Relaxed structures: Ti2TaW3

Biaxial strain was applied to Ti2TaW3 in the (0001) plane. Positive strain is tensile. The atoms and the rest of the lattice relaxed, so that the only stress is the imposed one.

Ti2TaW3 (P3m1), relaxed in rVV10 (Quantum ESPRESSO):
{"group": "P3m1", "cell": {"a": 4.548, "c": 5.609}, "sites": [["Ta", "1a", 0, 0, 0.3436], ["Ti", "1c", "2/3", "1/3", 0.1592], ["Ti", "1c", "2/3", "1/3", 0.6641], ["W", "1a", 0, 0, 0.8443], ["W", "1b", "1/3", "2/3", 0.4958], ["W", "1b", "1/3", "2/3", 0.993]]}

Ti2TaW3 (P3m1), -0.8% biaxial strain in the (0001) plane, relaxed in r2SCAN (VASP):
{"group": "P3m1", "cell": {"a": 4.473, "c": 5.634}, "sites": [["Ta", "1a", 0, 0, 0.3461], ["Ti", "1c", "2/3", "1/3", 0.1584], ["Ti", "1c", "2/3", "1/3", 0.6634], ["W", "1a", 0, 0, 0.8465], ["W", "1b", "1/3", "2/3", 0.4947], ["W", "1b", "1/3", "2/3", 0.991]]}

Ti2TaW3 (P3m1), -0.8% biaxial strain in the (0001) plane, relaxed in PBEsol (GPAW):
{"group": "P3m1", "cell": {"a": 4.447, "c": 5.561}, "sites": [["Ta", "1a", 0, 0, 0.3434], ["Ti", "1c", "2/3", "1/3", 0.1596], ["Ti", "1c", "2/3", "1/3", 0.6649], ["W", "1a", 0, 0, 0.844], ["W", "1b", "1/3", "2/3", 0.4959], ["W", "1b", "1/3", "2/3", 0.9922]]}

Ti2TaW3 (P3m1), -0.8% biaxial strain in the (0001) plane, relaxed in rVV10 (Quantum ESPRESSO):
{"group": "P3m1", "cell": {"a": 4.512, "c": 5.653}, "sites": [["Ta", "1a", 0, 0, 0.3436], ["Ti", "1c", "2/3", "1/3", 0.1592], ["Ti", "1c", "2/3", "1/3", 0.6641], ["W", "1a", 0, 0, 0.8442], ["W", "1b", "1/3", "2/3", 0.4962], ["W", "1b", "1/3", "2/3", 0.9928]]}

Ti2TaW3 (P3m1), +0.8% biaxial strain in the (0001) plane, relaxed in r2SCAN (VASP):
{"group": "P3m1", "cell": {"a": 4.545, "c": 5.544}, "sites": [["Ta", "1a", 0, 0, 0.3461], ["Ti", "1c", "2/3", "1/3", 0.1584], ["Ti", "1c", "2/3", "1/3", 0.6635], ["W", "1a", 0, 0, 0.8467], ["W", "1b", "1/3", "2/3", 0.4938], ["W", "1b", "1/3", "2/3", 0.9914]]}

Ti2TaW3 (P3m1), +0.8% biaxial strain in the (0001) plane, relaxed in PBEsol (GPAW):
{"group": "P3m1", "cell": {"a": 4.519, "c": 5.473}, "sites": [["Ta", "1a", 0, 0, 0.3436], ["Ti", "1c", "2/3", "1/3", 0.1598], ["Ti", "1c", "2/3", "1/3", 0.6652], ["W", "1a", 0, 0, 0.8443], ["W", "1b", "1/3", "2/3", 0.4949], ["W", "1b", "1/3", "2/3", 0.9922]]}

Ti2TaW3 (P3m1), +0.8% biaxial strain in the (0001) plane, relaxed in rVV10 (Quantum ESPRESSO):
{"group": "P3m1", "cell": {"a": 4.585, "c": 5.565}, "sites": [["Ta", "1a", 0, 0, 0.3436], ["Ti", "1c", "2/3", "1/3", 0.1594], ["Ti", "1c", "2/3", "1/3", 0.6643], ["W", "1a", 0, 0, 0.8444], ["W", "1b", "1/3", "2/3", 0.4953], ["W", "1b", "1/3", "2/3", 0.9931]]}

Ti2TaW3 (P3m1), +1.6% biaxial strain in the (0001) plane, relaxed in r2SCAN (VASP):
{"group": "P3m1", "cell": {"a": 4.581, "c": 5.501}, "sites": [["Ta", "1a", 0, 0, 0.346], ["Ti", "1c", "2/3", "1/3", 0.1588], ["Ti", "1c", "2/3", "1/3", 0.6638], ["W", "1a", 0, 0, 0.8466], ["W", "1b", "1/3", "2/3", 0.4933], ["W", "1b", "1/3", "2/3", 0.9916]]}

Ti2TaW3 (P3m1), +1.6% biaxial strain in the (0001) plane, relaxed in PBEsol (GPAW):
{"group": "P3m1", "cell": {"a": 4.555, "c": 5.434}, "sites": [["Ta", "1a", 0, 0, 0.3438], ["Ti", "1c", "2/3", "1/3", 0.1599], ["Ti", "1c", "2/3", "1/3", 0.6652], ["W", "1a", 0, 0, 0.8445], ["W", "1b", "1/3", "2/3", 0.4943], ["W", "1b", "1/3", "2/3", 0.9923]]}

Ti2TaW3 (P3m1), +1.6% biaxial strain in the (0001) plane, relaxed in rVV10 (Quantum ESPRESSO):
{"group": "P3m1", "cell": {"a": 4.622, "c": 5.525}, "sites": [["Ta", "1a", 0, 0, 0.3437], ["Ti", "1c", "2/3", "1/3", 0.1596], ["Ti", "1c", "2/3", "1/3", 0.6645], ["W", "1a", 0, 0, 0.8444], ["W", "1b", "1/3", "2/3", 0.4947], ["W", "1b", "1/3", "2/3", 0.9931]]}

Ti2TaW3 (P3m1), +1.6% biaxial strain in the (0001) plane, other dimensions held, relaxed in r2SCAN (VASP):
{"group": "P3m1", "cell": {"a": 4.581, "c": 5.588}, "sites": [["Ta", "1a", 0, 0, 0.3472], ["Ti", "1c", "2/3", "1/3", 0.1579], ["Ti", "1c", "2/3", "1/3", 0.6629], ["W", "1a", 0, 0, 0.8477], ["W", "1b", "1/3", "2/3", 0.4934], ["W", "1b", "1/3", "2/3", 0.9909]]}

Ti2TaW3 (P3m1), +1.6% biaxial strain in the (0001) plane, other dimensions held, relaxed in PBEsol (GPAW):
{"group": "P3m1", "cell": {"a": 4.555, "c": 5.514}, "sites": [["Ta", "1a", 0, 0, 0.3445], ["Ti", "1c", "2/3", "1/3", 0.1592], ["Ti", "1c", "2/3", "1/3", 0.6647], ["W", "1a", 0, 0, 0.8452], ["W", "1b", "1/3", "2/3", 0.4945], ["W", "1b", "1/3", "2/3", 0.9918]]}

Ti2TaW3 (P3m1), +1.6% biaxial strain in the (0001) plane, other dimensions held, relaxed in rVV10 (Quantum ESPRESSO):
{"group": "P3m1", "cell": {"a": 4.622, "c": 5.608}, "sites": [["Ta", "1a", 0, 0, 0.3446], ["Ti", "1c", "2/3", "1/3", 0.1589], ["Ti", "1c", "2/3", "1/3", 0.6638], ["W", "1a", 0, 0, 0.8453], ["W", "1b", "1/3", "2/3", 0.4949], ["W", "1b", "1/3", "2/3", 0.9926]]}
